Relaxed structures: Sc5InN6

In Sc5InN6, every In atom was replaced by Al, Ga or Y. Each began in the structure of Sc5InN6, and the atoms and the lattice relaxed within its symmetry.

Sc5AlN6 (C2/m), relaxed in PBEsol:
{"group": "C2/m", "cell": {"a": 16.155, "b": 3.115, "c": 5.407, "beta": 109.23}, "sites": [["Al", "2b", 0, 0.5, 0], ["N", "4i", 0.078, 0, 0.9217], ["N", "4i", 0.0817, 0.5, 0.4102], ["N", "4i", 0.2494, 0, 0.7521], ["Sc", "2c", 0, 0, 0.5], ["Sc", "4i", 0.1647, 0.5, 0.8342], ["Sc", "4i", 0.1651, 0, 0.3312]]}

Sc5GaN6 (C2/m), relaxed in PBEsol:
{"group": "C2/m", "cell": {"a": 16.189, "b": 3.133, "c": 5.446, "beta": 108.87}, "sites": [["Ga", "2b", 0, 0.5, 0], ["N", "4i", 0.08, 0, 0.9212], ["N", "4i", 0.084, 0.5, 0.4232], ["N", "4i", 0.2499, 0.5, 0.2482], ["Sc", "2c", 0, 0, 0.5], ["Sc", "4i", 0.1654, 0.5, 0.8356], ["Sc", "4i", 0.1654, 0, 0.3334]]}

Sc5YN6 (C2/m), relaxed in PBEsol:
{"group": "C2/m", "cell": {"a": 16.666, "b": 3.208, "c": 5.56, "beta": 109.48}, "sites": [["N", "4i", 0.0855, 0.5, 0.7436], ["N", "4i", 0.0883, 0, 0.2642], ["N", "4i", 0.2492, 0.5, 0.2455], ["Sc", "2c", 0, 0, 0.5], ["Sc", "4i", 0.1682, 0.5, 0.5037], ["Sc", "4i", 0.169, 0, 0.0001], ["Y", "2b", 0, 0.5, 0]]}

Sc5GaN6 (C2/m), held on the lattice of Sc5InN6, relaxed in PBEsol:
{"group": "C2/m", "cell": {"a": 16.48, "b": 3.188, "c": 5.508, "beta": 109.27}, "sites": [["Ga", "2b", 0, 0.5, 0], ["N", "4i", 0.0805, 0, 0.9205], ["N", "4i", 0.0839, 0.5, 0.4225], ["N", "4i", 0.2498, 0.5, 0.2482], ["Sc", "2c", 0, 0, 0.5], ["Sc", "4i", 0.1652, 0, 0.333], ["Sc", "4i", 0.1657, 0.5, 0.8351]]}
